Relaxed structures: Zr5MoN6

In Zr5MoN6, every Mo atom was replaced by Ti or Nb. Each began in the structure of Zr5MoN6, and the atoms and the lattice relaxed within its symmetry.

Zr5MoN6 (P-6m2), relaxed in AM05 (Quantum ESPRESSO):
{"group": "P-6m2", "cell": {"a": 3.111, "c": 16.364}, "sites": [["Mo", "1b", 0, 0, 0.5], ["N", "2i", "2/3", "1/3", 0.0842], ["N", "2i", "2/3", "1/3", 0.2517], ["N", "2i", "2/3", "1/3", 0.4232], ["Zr", "1c", "1/3", "2/3", 0], ["Zr", "2g", 0, 0, 0.1681], ["Zr", "2h", "1/3", "2/3", 0.3337]]}

Zr5MoN6 (P-6m2), relaxed in MS-PBEl (VASP):
{"group": "P-6m2", "cell": {"a": 3.135, "c": 16.512}, "sites": [["Mo", "1b", 0, 0, 0.5], ["N", "2i", "2/3", "1/3", 0.0841], ["N", "2i", "2/3", "1/3", 0.2512], ["N", "2i", "2/3", "1/3", 0.4229], ["Zr", "1c", "1/3", "2/3", 0], ["Zr", "2g", 0, 0, 0.1678], ["Zr", "2h", "1/3", "2/3", 0.333]]}

Zr5MoN6 (P-6m2), relaxed in r2SCAN+SOC (our DFT code):
{"group": "P-6m2", "cell": {"a": 3.131, "c": 16.512}, "sites": [["Mo", "1b", 0, 0, 0.5], ["N", "2i", "2/3", "1/3", 0.0842], ["N", "2i", "2/3", "1/3", 0.2511], ["N", "2i", "2/3", "1/3", 0.4228], ["Zr", "1c", "1/3", "2/3", 0], ["Zr", "2g", 0, 0, 0.1678], ["Zr", "2h", "1/3", "2/3", 0.333]]}

Zr5TiN6 (P-6m2), relaxed in MS-PBEl (VASP):
{"group": "P-6m2", "cell": {"a": 3.154, "c": 16.304}, "sites": [["N", "2i", "2/3", "1/3", 0.0845], ["N", "2i", "2/3", "1/3", 0.2537], ["N", "2i", "2/3", "1/3", 0.4225], ["Ti", "1b", 0, 0, 0.5], ["Zr", "1c", "1/3", "2/3", 0], ["Zr", "2g", 0, 0, 0.1693], ["Zr", "2h", "1/3", "2/3", 0.3386]]}

Zr5NbN6 (P-6m2), relaxed in r2SCAN (our DFT code):
{"group": "P-6m2", "cell": {"a": 3.146, "c": 16.513}, "sites": [["N", "2i", "2/3", "1/3", 0.0838], ["N", "2i", "2/3", "1/3", 0.2507], ["N", "2i", "2/3", "1/3", 0.4204], ["Nb", "1b", 0, 0, 0.5], ["Zr", "1c", "1/3", "2/3", 0], ["Zr", "2g", 0, 0, 0.1675], ["Zr", "2h", "1/3", "2/3", 0.3328]]}

Zr5NbN6 (P-6m2), relaxed in PBEsol (our DFT code):
{"group": "P-6m2", "cell": {"a": 3.125, "c": 16.366}, "sites": [["N", "2i", "2/3", "1/3", 0.0838], ["N", "2i", "2/3", "1/3", 0.251], ["N", "2i", "2/3", "1/3", 0.4208], ["Nb", "1b", 0, 0, 0.5], ["Zr", "1c", "1/3", "2/3", 0], ["Zr", "2g", 0, 0, 0.1675], ["Zr", "2h", "1/3", "2/3", 0.3331]]}

Zr5NbN6 (P-6m2), relaxed in AM05 (Quantum ESPRESSO):
{"group": "P-6m2", "cell": {"a": 3.127, "c": 16.374}, "sites": [["N", "2i", "2/3", "1/3", 0.0838], ["N", "2i", "2/3", "1/3", 0.2511], ["N", "2i", "2/3", "1/3", 0.4209], ["Nb", "1b", 0, 0, 0.5], ["Zr", "1c", "1/3", "2/3", 0], ["Zr", "2g", 0, 0, 0.1676], ["Zr", "2h", "1/3", "2/3", 0.3332]]}

Zr5NbN6 (P-6m2), relaxed in MS-PBEl (VASP):
{"group": "P-6m2", "cell": {"a": 3.15, "c": 16.506}, "sites": [["N", "2i", "2/3", "1/3", 0.0838], ["N", "2i", "2/3", "1/3", 0.2509], ["N", "2i", "2/3", "1/3", 0.4207], ["Nb", "1b", 0, 0, 0.5], ["Zr", "1c", "1/3", "2/3", 0], ["Zr", "2g", 0, 0, 0.1676], ["Zr", "2h", "1/3", "2/3", 0.3331]]}

Zr5NbN6 (P-6m2), relaxed in r2SCAN+SOC (our DFT code):
{"group": "P-6m2", "cell": {"a": 3.146, "c": 16.51}, "sites": [["N", "2i", "2/3", "1/3", 0.0838], ["N", "2i", "2/3", "1/3", 0.2507], ["N", "2i", "2/3", "1/3", 0.4204], ["Nb", "1b", 0, 0, 0.5], ["Zr", "1c", "1/3", "2/3", 0], ["Zr", "2g", 0, 0, 0.1675], ["Zr", "2h", "1/3", "2/3", 0.3328]]}
